MnPtPdNi5 (P4/mmm)

MnPtPdNi5 was derived from FePtPdNi5 (P4/mmm; itself made from Ni3Fe by substitution) by replacing Fe by Mn.

We optimised the atoms and lattice with plane-wave PBEsol in VASP, keeping the symmetry. For comparison we relaxed it with the machine-learned potential PET-OMat-S.

Computing times, on virtual CPUs of a shared Intel Xeon server
Method | k-points | One run
PBEsol (VASP) | 10×10×5 | not given
rSCAN (Quantum ESPRESSO) | 10×10×5 | 17 min on 16 CPUs
TM (VASP) | 10×10×5 | not given
PET-OMat-S | n/a | under 1 s on 1 CPU
PBEsol+DMFT (w2dynamics) | 12×12×6 | not given
One run is the wall time to compute the 8-atom cell from scratch, at fixed geometry with those k-points, plus any analysis of its bands, orbitals and charges, which differs between methods. DMFT's k-points and times are for primitive cells, which can have fewer atoms, and one run covers its bands and all the iterations of its loop.

The formation energy's elemental references include antiferromagnetic fcc Mn. The anisotropy is the energy with the spins across an axis, as a mean over such directions, less that with them along it. Here that axis is the crystal's main axis of symmetry. It is the spin-orbit part alone, with no dipolar or shape energy, for a perfectly ordered crystal at 0 K, from the magnetic force theorem on a finer k-mesh than the one listed (in the first method, 18×18×9). In tests on 17 metals, PBEsol gave the measured sign for 16, but came within a factor of two for only 10. Bulk MnPtPdNi5 was computed with parallel spins. At its relaxed geometry under PBEsol, one antiparallel start ends within 15 meV per magnetic atom, so the true order is left open.

Method | Formation energy (eV/atom) | Spin moment per atom (μB) | Volume per atom (Å³) | Magnetocrystalline anisotropy (positive for an easy axis), in meV/atom
PBEsol | −0.027 | 0.74 | 11.80 | −0.064
PET-OMat-S | −0.062 | n/a | 12.30 | n/a

It has no band gap in PBEsol, and the states at the Fermi level are mainly Ni d. With levels on about a quarter more k-points along each axis than its usual fine mesh, PBEsol gives a magnetocrystalline anisotropy (positive for an easy axis) of −0.080 meV/atom. rSCAN in the program Quantum ESPRESSO disagrees on the spin moment per atom, giving 0.97 μB. Dynamical mean-field theory (PBEsol+DMFT in w2dynamics; U = 6 eV and J = 0.76 eV on Mn d; U = 8.5 eV and J = 0.93 eV on Ni d; U = 5.1 eV and J = 0.7 eV on Pd d) describes the paramagnet at 600 K. Such results depend on U and J. The paramagnet is a metal whose carriers scatter off the localised d electrons of Mn, so no mass enhancement is given. It has unscreened d moments of up to 3.5 μB.

At 0 K, PET-OMat-S finds no imaginary vibration in a supercell of 32 atoms.

data_MnPtPdNi5
_symmetry_space_group_name_H-M 'P4/mmm'
_symmetry_Int_Tables_number 123
_cell_length_a 3.676
_cell_length_b 3.676
_cell_length_c 6.984
_cell_angle_alpha 90
_cell_angle_beta 90
_cell_angle_gamma 90
loop_
_atom_site_label
_atom_site_fract_x
_atom_site_fract_y
_atom_site_fract_z
Mn1 0 0 0.5
Ni1 0 0.5 0.2656
Ni2 0.5 0.5 0.5
Pd1 0.5 0.5 0
Pt1 0 0 0